Relaxed structures: Ge6Si

The amount of Ga in Ge6Si was varied, by putting it in place of one Si atom in cells of 42 and 28 atoms. In each cell the atoms and the lattice relaxed.

Ga substituting for Si in Ge6Si (C2/m), 16.7% Ga, relaxed in PBE:
42
Lattice="-3.7116 0 9.1857 -8.8114 -6.0593 0.0015 8.8114 -6.0593 -0.0015" pbc="T T T"
Ge 3.72 -8.08 0.168
Ge -5.1 -6.059 0.184
Ge 3.72 -4.039 0.168
Ge -0.435 -6.059 1.137
Ge -0.456 -10.103 1.176
Ge -0.456 -2.016 1.176
Ge -1.858 -8.073 1.49
Ge 6.947 -6.059 1.518
Ge -1.858 -4.046 1.49
Ge 2.813 -8.062 2.483
Ge -6 -6.059 2.511
Ge 2.813 -4.056 2.483
Ge 1.4 -10.089 2.845
Ge 1.392 -6.059 2.813
Ge 1.4 -2.029 2.845
Ge -2.825 -8.098 3.796
Ge 5.989 -6.059 3.812
Ge -2.825 -4.02 3.796
Si -4.182 -10.105 4.106
Si -4.154 -6.059 4.096
Si -4.182 -2.014 4.106
Si 0.431 -10.099 5.082
Ga 0.436 -6.059 5.073
Si 0.431 -2.019 5.082
Ge -0.914 -8.1 5.396
Ge -9.702 -6.059 5.406
Ge -0.914 -4.019 5.396
Ge -5.106 -6.059 6.328
Ge -5.097 -10.109 6.364
Ge -5.097 -2.009 6.364
Ge -6.525 -8.082 6.665
Ge 2.292 -6.059 6.688
Ge -6.525 -4.036 6.665
Ge -1.847 -8.09 7.694
Ge -10.662 -6.059 7.709
Ge -1.847 -4.028 7.694
Ge -3.259 -10.095 8.046
Ge -3.26 -6.059 8.003
Ge -3.259 -2.024 8.046
Ge -7.405 -8.078 8.996
Ge 1.426 -6.059 9.011
Ge -7.405 -4.041 8.996

Ga substituting for Si in Ge6Si (C2/m), 25% Ga, relaxed in PBE:
28
Lattice="0.0083 -8.1052 0.0038 8.835 -2.0353 0.0058 -3.7182 4.0521 9.1557" pbc="T T T"
Ge 3.739 -8.123 0.164
Ge 3.747 -4.045 0.169
Ge -0.446 -6.08 1.174
Ge -0.452 -2.024 1.166
Ge 6.978 -6.089 1.498
Ge 6.975 -2.035 1.506
Ge 2.809 -4.056 2.482
Ge 2.828 -0.003 2.49
Ge 1.427 -6.088 2.805
Ge 1.402 -2.026 2.837
Ge 5.999 -6.066 3.802
Ge 6 -2.051 3.807
Si 4.635 -4.057 4.082
Si 4.668 -0.01 4.094
Ga 0.443 -6.079 5.074
Si 0.417 -2.028 5.077
Ge -0.907 -4.042 5.374
Ge -0.906 -0.016 5.378
Ge 3.724 -4.058 6.343
Ge 3.733 -0.005 6.348
Ge 2.292 -2.03 6.646
Ge 2.332 -6.089 6.654
Ge -1.856 -4.036 7.677
Ge -1.84 -0.018 7.684
Ge 5.567 -4.054 8.018
Ge -3.241 2.014 8.001
Ge 1.412 -2.033 8.985
Ge 1.438 2.025 8.973
